Crystal record: PbMg4S3Se2 (Imm2)

PbMg4S3Se2 was built from PbCd4S3Se2 (Imm2; itself made from CdS by substitution) by replacing Cd by Mg.

Method
Structure relaxed by HSE06 in our DFT code. Relaxed separately: r2SCAN (our DFT code) and the machine-learned potential PET-MAD-S 1.6.

Computing times, on virtual CPUs of a shared AMD EPYC server
Method | k-points | One run
HSE06 (our DFT code) | 7×7×7 | 68 s on 12 CPUs
r2SCAN (our DFT code) | 7×7×7 | 3 min on 1 CPU
OFR2 (VASP) | 7×7×7 | not given
r2SCAN+rVV10 (our DFT code) | 7×7×7 | 80 s on 1 CPU
Hartree-Fock (VASP) | 4×4×4 | not given
PET-MAD-S 1.6 | n/a | under 1 s on 1 CPU
One run is the wall time to compute the 10-atom cell from scratch, at fixed geometry with those k-points, plus any analysis of its bands, orbitals and charges, which differs between methods.

A machine-learned potential finds that this structure, once disturbed, distorts and gains at least 23 meV per atom. Spin-orbit coupling is left out of the properties listed below, though the crystal holds Pb. The formation energy's elemental references include the S8 molecule.

Structure
The crystal is orthorhombic (Imm2). Its primitive cell in POSCAR format:
PbMg4S3Se2
1.0
0 -4.208 0
-4.154 0 0
2.077 -2.104 -15.0873
S Se Mg Pb
3 2 4 1
Direct
0.6477 0.8523 0.7046
0.8352 0.6648 0.3296
0.0601 0.4399 0.8798
0.2413 0.2587 0.5174
0.4664 0.0336 0.0672
0.0157 0.9843 0.9685
0.6036 0.3964 0.7929
0.1915 0.8085 0.617
0.7904 0.2096 0.4193
0.3981 0.6019 0.2037

Properties
Band gap (eV): HSE06 gives 2.21, r2SCAN gives 1.83
Formation energy (eV/atom): HSE06 gives −1.248, r2SCAN gives −1.327, PET-MAD-S 1.6 gives −1.337
Volume per atom (Å³): HSE06 gives 26.37, r2SCAN gives 26.31, PET-MAD-S 1.6 gives 26.36
Harmonic-mean electron mass (m_e): HSE06 gives 1.177, r2SCAN gives 1.234

In HSE06 the gap is indirect. Hartree-Fock typically makes a semiconductor's gap 5.9 eV too wide. Hartree-Fock in the program VASP disagrees on the band gap, giving 7.06 eV.

Stability
At 0 K, PET-MAD-S 1.6 finds it unstable, with imaginary vibration at the zone centre (down to 27i cm⁻¹).